Relaxed structures: ScBiO2Te

One point defect at a time was put into strained ScBiO2Te: Sc vacancy; Bi-on-Sc antisite; Bi-on-Te antisite. The perfect cell has 25 atoms. Its lattice was held, and the atoms relaxed.

ScBiO2Te (Fmm2), under -2% of biaxial strain in the (110) plane (on the ordered crystal's own axes), relaxed in PBEsol (VASP):
{"group": "Fmm2", "cell": {"a": 5.287, "b": 5.457, "c": 12.009}, "sites": [["Bi", "4a", 0, 0, 0.6518], ["O", "8b", 0.25, 0.25, 0.2606], ["Sc", "4a", 0, 0, 0.3364], ["Te", "4a", 0, 0, 0.9907]]}

A neutral Sc vacancy in ScBiO2Te (Fmm2), under -2% of biaxial strain in the (110) plane (on the ordered crystal's own axes), 25-atom cell, relaxed in PBEsol (VASP):
24
Lattice="-7.9309 0 2.7285 -5.2872 -6.0045 -2.7285 5.2872 -6.0045 2.7285" pbc="T T T"
Te -2.68 -5.842 -0.085
Te -0.114 -11.865 0.017
Sc -2.647 -10.009 0.024
Bi -5.287 -7.848 0
Sc 0.022 -4.013 0.017
Bi -2.741 -1.967 -0.031
Bi -0.025 -7.918 0.051
Te -7.894 -5.842 0.085
O 1.39 -9.074 1.223
O -6.621 -9.129 1.318
O -1.413 -9.061 1.257
O -9.253 -9.151 1.364
O -4.002 -9.132 1.376
O -9.253 -3.182 1.364
O -1.285 -3.128 1.353
O 1.334 -3.124 1.41
O -6.677 -3.069 1.506
O -3.874 -3.057 1.471
Sc -5.309 -10.017 2.711
Te -5.173 -5.86 2.712
Te 0 -5.9 2.728
Sc -2.64 -4.005 2.705
Bi -5.263 -1.913 2.678
Bi -2.546 -7.972 2.759

A neutral Bi-on-Sc antisite in ScBiO2Te (Fmm2), under -2% of biaxial strain in the (110) plane (on the ordered crystal's own axes), 25-atom cell, relaxed in PBEsol (VASP):
25
Lattice="-7.9309 0 2.7285 -5.2872 -6.0045 -2.7285 5.2872 -6.0045 2.7285" pbc="T T T"
Sc -2.648 -10.039 -0.022
Bi -5.287 -7.858 0
Te -8.027 -5.909 -0.019
Te -2.548 -5.909 0.019
Bi -5.287 -4.311 0
Sc -0.021 -4.033 0.011
Bi -2.642 -1.803 -0.003
O -6.6 -9.119 1.345
O -1.366 -9.086 1.322
O 1.363 -9.091 1.315
O -9.253 -9.125 1.364
O -3.977 -9.117 1.353
O -9.253 -3.129 1.364
O -6.65 -3.086 1.414
O -3.922 -3.082 1.407
O -1.31 -3.112 1.375
O 1.312 -3.115 1.384
Te -7.922 -11.898 2.647
Sc -5.266 -10.037 2.717
Bi -7.93 -7.808 2.725
Bi -2.645 -7.807 2.732
Te 0 -5.91 2.728
Sc -2.64 -4.035 2.75
Bi -5.288 -1.803 2.732
Te -5.296 -5.894 2.81

A neutral Bi-on-Te antisite in ScBiO2Te (Fmm2), under -2% of biaxial strain in the (110) plane (on the ordered crystal's own axes), 25-atom cell, relaxed in PBEsol (VASP):
25
Lattice="-7.9309 0 2.7285 -5.2872 -6.0045 -2.7285 5.2872 -6.0045 2.7285" pbc="T T T"
Bi 0 -11.906 0
Sc -2.645 -10.017 0.023
Bi 0 -7.851 0
Bi -5.287 -7.816 -0.03
Te -7.918 -5.901 -0.004
Te -2.67 -5.903 -0.025
Sc -5.267 -4.013 -0.006
Sc 0 -4.025 0
Bi -2.616 -1.814 0.005
O 1.325 -9.132 1.345
O -9.256 -9.132 1.383
O -6.622 -9.127 1.362
O -3.965 -9.142 1.364
O -1.309 -9.127 1.366
O -6.607 -3.153 1.362
O -1.324 -3.153 1.367
O -9.254 -3.147 1.365
O -3.965 -3.145 1.364
O 1.324 -3.147 1.364
Sc -5.286 -10.017 2.705
Te -0.013 -5.901 2.733
Sc -2.664 -4.013 2.734
Bi -5.315 -1.814 2.723
Bi -2.643 -7.816 2.759
Te -5.261 -5.903 2.753
